Relaxed structures: AuAgCu2In2

In AuAgCu2In2, every Cu atom was replaced by Co, Zn or Pd. Each began in the structure of AuAgCu2In2, and the atoms and the lattice relaxed within its symmetry.

AuAgCu2In2 (P3m1), unstable to distortion according to a learned potential, relaxed in PBEsol (VASP):
{"group": "P3m1", "cell": {"a": 4.528, "c": 5.57}, "sites": [["Ag", "1a", 0, 0, 0.3152], ["Au", "1b", "1/3", "2/3", 0.5439], ["Cu", "1b", "1/3", "2/3", 0.0343], ["Cu", "1c", "2/3", "1/3", 0.6445], ["In", "1a", 0, 0, 0.8093], ["In", "1c", "2/3", "1/3", 0.1528]]}

AuAgCo2In2 (P3m1), spin-polarized, relaxed in PBEsol (VASP):
{"group": "P3m1", "cell": {"a": 4.425, "c": 5.505}, "sites": [["Ag", "1a", 0, 0, 0.3238], ["Au", "1b", "1/3", "2/3", 0.5181], ["Co", "1b", "1/3", "2/3", 0.0034], ["Co", "1c", "2/3", "1/3", 0.6766], ["In", "1a", 0, 0, 0.8189], ["In", "1c", "2/3", "1/3", 0.1592]]}

AuAgZn2In2 (P3m1), unstable to distortion according to a learned potential, relaxed in PBEsol (VASP):
{"group": "P3m1", "cell": {"a": 4.404, "c": 6.941}, "sites": [["Ag", "1a", 0, 0, 0.3387], ["Au", "1b", "1/3", "2/3", 0.6008], ["In", "1a", 0, 0, 0.7875], ["In", "1c", "2/3", "1/3", 0.0507], ["Zn", "1b", "1/3", "2/3", 0.2216], ["Zn", "1c", "2/3", "1/3", 0.5007]]}

AuAgPd2In2 (P3m1), unstable to distortion according to a learned potential, relaxed in r2SCAN (VASP):
{"group": "P3m1", "cell": {"a": 4.603, "c": 5.727}, "sites": [["Ag", "1a", 0, 0, 0.321], ["Au", "1b", "1/3", "2/3", 0.4996], ["In", "1a", 0, 0, 0.8132], ["In", "1c", "2/3", "1/3", 0.1789], ["Pd", "1b", "1/3", "2/3", 0.9987], ["Pd", "1c", "2/3", "1/3", 0.6885]]}

AuAgZn2In2 (P3m1), held on the lattice of AuAgCu2In2, relaxed in r2SCAN (VASP):
{"group": "P3m1", "cell": {"a": 4.562, "c": 5.626}, "sites": [["Ag", "1a", 0, 0, 0.323], ["Au", "1b", "1/3", "2/3", 0.566], ["In", "1a", 0, 0, 0.8148], ["In", "1c", "2/3", "1/3", 0.1227], ["Zn", "1b", "1/3", "2/3", 0.0674], ["Zn", "1c", "2/3", "1/3", 0.606]]}

AuAgZn2In2 (P3m1), held on the lattice of AuAgCu2In2, relaxed in PBEsol (VASP):
{"group": "P3m1", "cell": {"a": 4.528, "c": 5.569}, "sites": [["Ag", "1a", 0, 0, 0.3234], ["Au", "1b", "1/3", "2/3", 0.5533], ["In", "1a", 0, 0, 0.8158], ["In", "1c", "2/3", "1/3", 0.1365], ["Zn", "1b", "1/3", "2/3", 0.0509], ["Zn", "1c", "2/3", "1/3", 0.6201]]}
